Relaxed structures: BiSbSTe2

Biaxial strain was applied to BiSbSTe2 in the (001) plane. Positive strain is tensile. Indices refer to the conventional cell of the ordered crystal (Pm). The atoms and the rest of the lattice relaxed, so that the only stress is the imposed one.

BiSbSTe2 (Pm), +0.75% biaxial strain in the (001) plane, relaxed in PBEsol (VASP):
{"group": "Pm", "cell": {"a": 7.312, "b": 4.227, "c": 10.285, "beta": 104.8}, "sites": [["Bi", "1a", 0.603, 0, 0.7975], ["Bi", "1b", 0.0788, 0.5, 0.7919], ["S", "1a", 0.7817, 0, 0.3327], ["S", "1b", 0.7118, 0.5, 0.6585], ["Sb", "1a", 0.4262, 0, 0.2107], ["Sb", "1b", 0.8947, 0.5, 0.2018], ["Te", "1a", 0.0046, 0, 0.0146], ["Te", "1a", 0.1903, 0, 0.6153], ["Te", "1b", 0.3094, 0.5, 0.3776], ["Te", "1b", 0.4995, 0.5, 0.9992]]}

BiSbSTe2 (Pm), +1.5% biaxial strain in the (001) plane, relaxed in PBEsol (VASP):
{"group": "Pm", "cell": {"a": 7.367, "b": 4.259, "c": 10.184, "beta": 104.89}, "sites": [["Bi", "1a", 0.6048, 0, 0.7969], ["Bi", "1b", 0.0779, 0.5, 0.791], ["S", "1a", 0.7798, 0, 0.334], ["S", "1b", 0.7135, 0.5, 0.6573], ["Sb", "1a", 0.4272, 0, 0.2118], ["Sb", "1b", 0.8927, 0.5, 0.2024], ["Te", "1a", 0.0038, 0, 0.0155], ["Te", "1a", 0.1911, 0, 0.6149], ["Te", "1b", 0.3091, 0.5, 0.3781], ["Te", "1b", 0.5001, 0.5, 0.9982]]}

BiSbSTe2 (Pm), +2.25% biaxial strain in the (001) plane, relaxed in PBEsol (VASP):
{"group": "Pm", "cell": {"a": 7.421, "b": 4.29, "c": 10.08, "beta": 104.95}, "sites": [["Bi", "1a", 0.6068, 0, 0.7963], ["Bi", "1b", 0.077, 0.5, 0.7898], ["S", "1a", 0.7773, 0, 0.3354], ["S", "1b", 0.7156, 0.5, 0.6559], ["Sb", "1a", 0.4284, 0, 0.2132], ["Sb", "1b", 0.8904, 0.5, 0.2027], ["Te", "1a", 0.0026, 0, 0.0165], ["Te", "1a", 0.1918, 0, 0.6145], ["Te", "1b", 0.3091, 0.5, 0.3786], ["Te", "1b", 0.501, 0.5, 0.9972]]}

BiSbSTe2 (Pm), +2.25% biaxial strain in the (001) plane, other dimensions held, relaxed in PBEsol (VASP):
{"group": "Pm", "cell": {"a": 7.421, "b": 4.29, "c": 10.39, "beta": 105.03}, "sites": [["Bi", "1a", 0.6059, 0, 0.8032], ["Bi", "1b", 0.0777, 0.5, 0.7916], ["S", "1a", 0.7789, 0, 0.3251], ["S", "1b", 0.7142, 0.5, 0.6668], ["Sb", "1a", 0.4278, 0, 0.2109], ["Sb", "1b", 0.8911, 0.5, 0.1959], ["Te", "1a", 0.0036, 0, 0.0141], ["Te", "1a", 0.1925, 0, 0.6209], ["Te", "1b", 0.3086, 0.5, 0.3722], ["Te", "1b", 0.4998, 0.5, 0.9992]]}
